Relaxed structures: In2GaAlO6

In In2GaAlO6, one Ga atom in 4 was replaced by Cd or Sn. All runs used one cell of 40 atoms, in which the atoms and the lattice relaxed.

Cd substituting for Ga in In2GaAlO6 (R3), 1 in 4, spin-polarized, relaxed in PBEsol (VASP):
{"group": "R3", "cell": {"a": 10.456, "c": 14.054}, "sites": [["Al", "3a", 0, 0, 0.8483], ["Al", "9b", 0.1695, 0.3397, 0.1804], ["Cd", "3a", 0, 0, 0.14], ["Ga", "9b", 0.0001, 0.4996, 0.1492], ["In", "3a", 0, 0, 0.3572], ["In", "3a", 0, 0, 0.6357], ["In", "9b", 0.0049, 0.5044, 0.3605], ["In", "9b", 0.165, 0.3336, 0.9668], ["O", "9b", 0.0065, 0.8177, 0.5786], ["O", "9b", 0.0066, 0.3135, 0.5778], ["O", "9b", 0.024, 0.6814, 0.0924], ["O", "9b", 0.0244, 0.8511, 0.2498], ["O", "9b", 0.0286, 0.2054, 0.0875], ["O", "9b", 0.1508, 0.0112, 0.7584], ["O", "9b", 0.1608, 0.4813, 0.0915], ["O", "9b", 0.1716, 0.1478, 0.9135]]}

Sn substituting for Ga in In2GaAlO6 (R3), 1 in 4, relaxed in PBEsol (VASP):
{"group": "R3", "cell": {"a": 10.447, "c": 14.168}, "sites": [["Al", "3a", 0, 0, 0.8472], ["Al", "9b", 0.1692, 0.3406, 0.1801], ["Ga", "9b", 0.1671, 0.8319, 0.4831], ["In", "3a", 0, 0, 0.3678], ["In", "3a", 0, 0, 0.6361], ["In", "9b", 0.0051, 0.5048, 0.3598], ["In", "9b", 0.1658, 0.3339, 0.9671], ["O", "9b", 0.0055, 0.8164, 0.5778], ["O", "9b", 0.0061, 0.3141, 0.5779], ["O", "9b", 0.0232, 0.8572, 0.246], ["O", "9b", 0.0243, 0.1893, 0.0892], ["O", "9b", 0.0267, 0.6833, 0.0911], ["O", "9b", 0.1508, 0.0106, 0.758], ["O", "9b", 0.1555, 0.4752, 0.0908], ["O", "9b", 0.1718, 0.1483, 0.9123], ["Sn", "3a", 0, 0, 0.1494]]}
